Relaxed structures: NbW3S8

Shear strain was applied to NbW3S8 between [100] and [001]. The strain is the decrease of the right angle between them, in hundredths of a radian. Indices refer to the conventional cell of the ordered crystal (Pmm2). On the hexagonal axes of the simpler crystal in which Nb and W aren't told apart, [001] is of the type <10-10> and [100] is of the type <11-20>. Only the atoms relaxed in the strained cells.

NbW3S8 (Pmm2), +0.75% shear strain between [100] and [001], relaxed in PBE+D3(BJ) (VASP):
{"group": "Pm", "cell": {"a": 3.191, "b": 11.979, "c": 5.533, "beta": 90.43}, "sites": [["Nb", "1a", 0.5004, 0, 0.3293], ["S", "2c", 0.0009, 0.3699, 0.8334], ["S", "2c", 0.4986, 0.1301, 0.6711], ["S", "2c", 0.5009, 0.3699, 0.3333], ["S", "2c", 0.9995, 0.1329, 0.1624], ["W", "1a", 0.9996, 0, 0.8368], ["W", "1b", 0.0001, 0.5, 0.1666], ["W", "1b", 0.5001, 0.5, 0.6667]]}

NbW3S8 (Pmm2), +1.5% shear strain between [100] and [001], relaxed in PBE+D3(BJ) (VASP):
{"group": "Pm", "cell": {"a": 3.191, "b": 11.979, "c": 5.533, "beta": 90.86}, "sites": [["Nb", "1a", 0.501, 0, 0.3293], ["S", "2c", 0.0017, 0.3699, 0.8334], ["S", "2c", 0.4973, 0.1301, 0.6711], ["S", "2c", 0.5017, 0.3699, 0.3334], ["S", "2c", 0.9991, 0.1329, 0.1624], ["W", "1a", 0.9994, 0, 0.8368], ["W", "1b", 0.0001, 0.5, 0.1667], ["W", "1b", 0.5001, 0.5, 0.6667]]}

NbW3S8 (Pmm2), +2.25% shear strain between [100] and [001], relaxed in PBE+D3(BJ) (VASP):
{"group": "Pm", "cell": {"a": 3.191, "b": 11.979, "c": 5.533, "beta": 91.29}, "sites": [["Nb", "1a", 0.5006, 0, 0.3293], ["S", "2c", 0.0034, 0.3699, 0.8335], ["S", "2c", 0.495, 0.1301, 0.6711], ["S", "2c", 0.5035, 0.3699, 0.3334], ["S", "2c", 0.9978, 0.1329, 0.1624], ["W", "1a", 0.9981, 0, 0.8368], ["W", "1b", 0.0011, 0.5, 0.1666], ["W", "1b", 0.501, 0.5, 0.6667]]}
